Relaxed structures: Bi2Se2Te

Biaxial strain was applied to Bi2Se2Te in the (11-20) plane. Positive strain is tensile. The atoms and the rest of the lattice relaxed, so that the only stress is the imposed one.

Bi2Se2Te (R-3m), relaxed in HSE06+D3 (VASP):
{"group": "R-3m", "cell": {"a": 4.222, "c": 30.057}, "sites": [["Bi", "6c", 0, 0, 0.4036], ["Se", "6c", 0, 0, 0.2137], ["Te", "3a", 0, 0, 0]]}

Bi2Se2Te (R-3m), +1.5% biaxial strain in the (11-20) plane, relaxed in HSE06+D3 (VASP):
{"group": "C2/m", "cell": {"a": 7.422, "b": 4.193, "c": 10.466, "beta": 103.67}, "sites": [["Bi", "4i", 0.1009, 0.5, 0.7921], ["Se", "4i", 0.2202, 0, 0.6467], ["Te", "2a", 0, 0, 0]]}

Bi2Se2Te (R-3m), +1.5% biaxial strain in the (11-20) plane, relaxed in rev-vdW-DF2 (VASP):
{"group": "C2/m", "cell": {"a": 7.499, "b": 4.229, "c": 10.225, "beta": 104.15}, "sites": [["Bi", "4i", 0.0977, 0.5, 0.7849], ["Se", "4i", 0.2145, 0, 0.6311], ["Te", "2a", 0, 0, 0]]}

Bi2Se2Te (R-3m), +1.5% biaxial strain in the (11-20) plane, relaxed in r2SCAN+D3(BJ) (VASP):
{"group": "C2/m", "cell": {"a": 7.448, "b": 4.203, "c": 10.368, "beta": 103.85}, "sites": [["Bi", "4i", 0.0995, 0.5, 0.789], ["Se", "4i", 0.2179, 0, 0.6404], ["Te", "2a", 0, 0, 0]]}

Bi2Se2Te (R-3m), +3% biaxial strain in the (11-20) plane, relaxed in HSE06+D3 (VASP):
{"group": "C2/m", "cell": {"a": 7.531, "b": 4.169, "c": 10.621, "beta": 103.67}, "sites": [["Bi", "4i", 0.1054, 0.5, 0.7952], ["Se", "4i", 0.2267, 0, 0.6528], ["Te", "2a", 0, 0, 0]]}

Bi2Se2Te (R-3m), +3% biaxial strain in the (11-20) plane, relaxed in rev-vdW-DF2 (VASP):
{"group": "C2/m", "cell": {"a": 7.61, "b": 4.197, "c": 10.377, "beta": 104.15}, "sites": [["Bi", "4i", 0.102, 0.5, 0.7877], ["Se", "4i", 0.2209, 0, 0.6367], ["Te", "2a", 0, 0, 0]]}

Bi2Se2Te (R-3m), +3% biaxial strain in the (11-20) plane, relaxed in r2SCAN+D3(BJ) (VASP):
{"group": "C2/m", "cell": {"a": 7.558, "b": 4.174, "c": 10.521, "beta": 103.85}, "sites": [["Bi", "4i", 0.104, 0.5, 0.7919], ["Se", "4i", 0.2244, 0, 0.646], ["Te", "2a", 0, 0, 0]]}

Bi2Se2Te (R-3m), +4.5% biaxial strain in the (11-20) plane, relaxed in HSE06+D3 (VASP):
{"group": "C2/m", "cell": {"a": 7.641, "b": 4.148, "c": 10.775, "beta": 103.67}, "sites": [["Bi", "4i", 0.1102, 0.5, 0.7984], ["Se", "4i", 0.2331, 0, 0.6591], ["Te", "2a", 0, 0, 0]]}

Bi2Se2Te (R-3m), +4.5% biaxial strain in the (11-20) plane, relaxed in rev-vdW-DF2 (VASP):
{"group": "C2/m", "cell": {"a": 7.721, "b": 4.17, "c": 10.528, "beta": 104.15}, "sites": [["Bi", "4i", 0.1065, 0.5, 0.7907], ["Se", "4i", 0.2275, 0, 0.6428], ["Te", "2a", 0, 0, 0]]}

Bi2Se2Te (R-3m), +4.5% biaxial strain in the (11-20) plane, relaxed in r2SCAN+D3(BJ) (VASP):
{"group": "C2/m", "cell": {"a": 7.668, "b": 4.15, "c": 10.674, "beta": 103.85}, "sites": [["Bi", "4i", 0.1088, 0.5, 0.795], ["Se", "4i", 0.2308, 0, 0.652], ["Te", "2a", 0, 0, 0]]}

Bi2Se2Te (R-3m), +4.5% biaxial strain in the (11-20) plane, other dimensions held, relaxed in HSE06+D3 (VASP):
{"group": "C2/m", "cell": {"a": 7.641, "b": 4.222, "c": 10.775, "beta": 103.67}, "sites": [["Bi", "4i", 0.1074, 0.5, 0.7996], ["Se", "4i", 0.2302, 0, 0.6621], ["Te", "2a", 0, 0, 0]]}

Bi2Se2Te (R-3m), +4.5% biaxial strain in the (11-20) plane, other dimensions held, relaxed in rev-vdW-DF2 (VASP):
{"group": "C2/m", "cell": {"a": 7.721, "b": 4.266, "c": 10.528, "beta": 104.15}, "sites": [["Bi", "4i", 0.1037, 0.5, 0.792], ["Se", "4i", 0.2241, 0, 0.6463], ["Te", "2a", 0, 0, 0]]}

Bi2Se2Te (R-3m), +4.5% biaxial strain in the (11-20) plane, other dimensions held, relaxed in r2SCAN+D3(BJ) (VASP):
{"group": "C2/m", "cell": {"a": 7.668, "b": 4.236, "c": 10.674, "beta": 103.85}, "sites": [["Bi", "4i", 0.1059, 0.5, 0.7962], ["Se", "4i", 0.2276, 0, 0.6554], ["Te", "2a", 0, 0, 0]]}
